Relaxed structures: HfO2

The crystal structure of HfO2 was changed from C2/m to P21/c, rutile or P42/nmc. The composition was held, and the atoms and the lattice relaxed within each structure's symmetry.

HfO2 (C2/m), relaxed in PBE (Quantum ESPRESSO):
{"group": "C2/m", "cell": {"a": 13.231, "b": 3.998, "c": 7.041, "beta": 107.08}, "sites": [["Hf", "4i", 0.1011, 0, 0.2107], ["Hf", "4i", 0.1934, 0, 0.7875], ["O", "4i", 0.0591, 0, 0.8773], ["O", "4i", 0.1304, 0, 0.5035], ["O", "4i", 0.1434, 0.5, 0.2079], ["O", "4i", 0.239, 0.5, 0.8526]]}
